Trigonal In2Ga2S3Se from first principles

The starting structure is that of GaS (R-3m), with 1/2 of the Ga replaced by In and 1/4 of the S replaced by Se in one ordered arrangement.

Method
r2SCAN+D3(BJ): meta-GGA DFT (our DFT code), gave the structure
HSE06+D3(BJ): hybrid DFT (our DFT code), relaxed for itself
rVV10: plane-wave DFT (our DFT code), relaxed for itself

Computing times, on virtual CPUs of a shared AMD EPYC server
Method | k-points | One run
r2SCAN+D3(BJ) (our DFT code) | 7×7×7 | 2.1 min on 1 CPU
r2SCAN+D3(BJ) (VASP) | 7×7×7 | not given
rVV10 (our DFT code) | 7×7×7 | 82 s on 1 CPU
r2SCAN+D3(BJ)+SOC (our DFT code) | 7×7×7 | 2.2 min on 2 CPUs
r2SCAN0 (our DFT code) | 4×4×4 | 2 min on 2 CPUs
HSE06+D3(BJ) (our DFT code) | 4×4×4 | 81 s on 2 CPUs
One run is the wall time to compute the 8-atom cell from scratch, at fixed geometry with those k-points, plus any analysis of its bands, orbitals and charges, which differs between methods. Semilocal runs correct the energies, forces and stresses of HSE06+D3(BJ) (our DFT code) for a coarse k-mesh, and a single run's time leaves them out.

The formation energy's elemental references include the S8 molecule. HSE06+D3(BJ) (our DFT code): In tests on layered crystals, this functional made a layer's own lattice about 1% too small, and put the layers about 3% too close. The HSE06+D3(BJ) k-mesh is coarse, which can put its gap about 0.05 eV off.

Structure
The crystal is trigonal (R3m). Its primitive cell in extended XYZ format, in Å:
8
Lattice="3.7739 0 0 1.8869 3.2683 0 0 -2.1789 16.0498" pbc="T T T"
S 1.887 -1.089 13.472
S 3.774 2.179 2.657
S 3.774 0 5.757
Ga 1.887 -1.089 9.155
Ga 3.774 2.179 6.729
Se 1.887 1.089 10.296
In 1.887 1.089 14.699
In 3.774 0 1.435

Properties
Property | Method and value
Band gap (eV) | r2SCAN+D3(BJ) gives 1.26, HSE06+D3(BJ) gives 1.69, rVV10 gives 0.39
Formation energy (eV/atom) | r2SCAN+D3(BJ) gives −0.739, HSE06+D3(BJ) gives −0.713, rVV10 gives −0.618
Volume per atom (Å³) | r2SCAN+D3(BJ) gives 24.74, HSE06+D3(BJ) gives 23.81, rVV10 gives 25.74
Bulk modulus (GPa) | HSE06+D3(BJ) gives 37, rVV10 gives 32

In r2SCAN+D3(BJ) the gap is direct; the valence edge is mainly S p and Se p. r2SCAN0 typically makes a semiconductor's gap 0.7 eV too wide. The hybrid r2SCAN0 in our DFT code disagrees on the band gap, giving 2.57 eV.

Stability
At 0 K, r2SCAN+D3(BJ) finds no imaginary vibration at the zone centre.